Tetragonal LuScTe from first principles

This crystal was built from YScTe (P4/nmm) by replacing Y by Lu.

Our DFT code relaxed the cell in r2SCAN, with our DFT code's soft PAW datasets, plane waves to 500 eV, Gaussian smearing of 0.1 eV. A copy was also relaxed with PBEsol (our DFT code).

Computing times, on virtual CPUs of a shared AMD EPYC server
Method | k-points | One run
r2SCAN (our DFT code) | 9×9×4 | 63 s on 1 CPU
PBEsol (our DFT code) | 9×9×4 | 36 s on 1 CPU
rSCAN (GPAW) | 9×9×4 | not given
HSE06 (our DFT code) | 7×7×3 | 41 s on 4 CPUs
HSE12 (our DFT code) | 7×7×3 | 61 s on 4 CPUs
One run is the wall time to compute the 6-atom cell from scratch, at fixed geometry with those k-points, plus any analysis of its bands, orbitals and charges, which differs between methods.

The plasma energy is the unscreened one, from the bands' slopes on the Fermi surface, which was sampled on a fine grid of its own, and not on the k-mesh. It is not the plasmon's energy, which is shifted by transitions between bands. Among metals that have been measured, Drude fits to optical data mostly come within 10% of such values for simple and noble metals. They are up to about 40% lower for transition metals and their compounds, and lower still for strongly correlated ones. The mean over directions is a root mean square. The resistivity is only the part that phonons cause in a perfect, ordered crystal, by the Boltzmann equation with harmonic phonons and no thermal expansion. In tests, half of 74 compounds measured 1.1 to 2 times r2SCAN's value, or 1.2 to 2.1 times PBEsol's, in part from their defects. A quarter measured more, carbides often several times as much, and a few about a third less than was computed. The mean over directions is the inverse of the mean conductivity, and is near a polycrystal's value.

The crystal is tetragonal (P4/nmm). Its primitive cell in JSON:
{"lattice_angstrom": [[4.1671, 0.0, 0.0], [0.0, 4.1671, 0.0], [0.0, 0.0, 8.2493]], "species": ["Sc", "Sc", "Lu", "Lu", "Te", "Te"], "fractional": [[0.0, 0.0, 0.0], [0.5, 0.5, 0.0], [0.5, 0.0, 0.3654], [0.0, 0.5, 0.6346], [0.5, 0.0, 0.7375], [0.0, 0.5, 0.2625]]}

Formation energy (eV/atom): r2SCAN gives −0.879, PBEsol gives −0.831
Volume per atom (Å³): r2SCAN gives 23.87, PBEsol gives 23.07
Resistivity from phonons at 300 K (mean over directions), in μΩ cm: r2SCAN gives 41.0, PBEsol gives 39.2
Drude plasma energy (mean over directions), in eV: r2SCAN gives 3.25, PBEsol gives 3.26

It has no band gap in r2SCAN, and the states at the Fermi level are mainly Sc d. It has none in HSE06 or HSE12 either.

At 0 K, r2SCAN finds no imaginary vibration in a supercell of 108 atoms.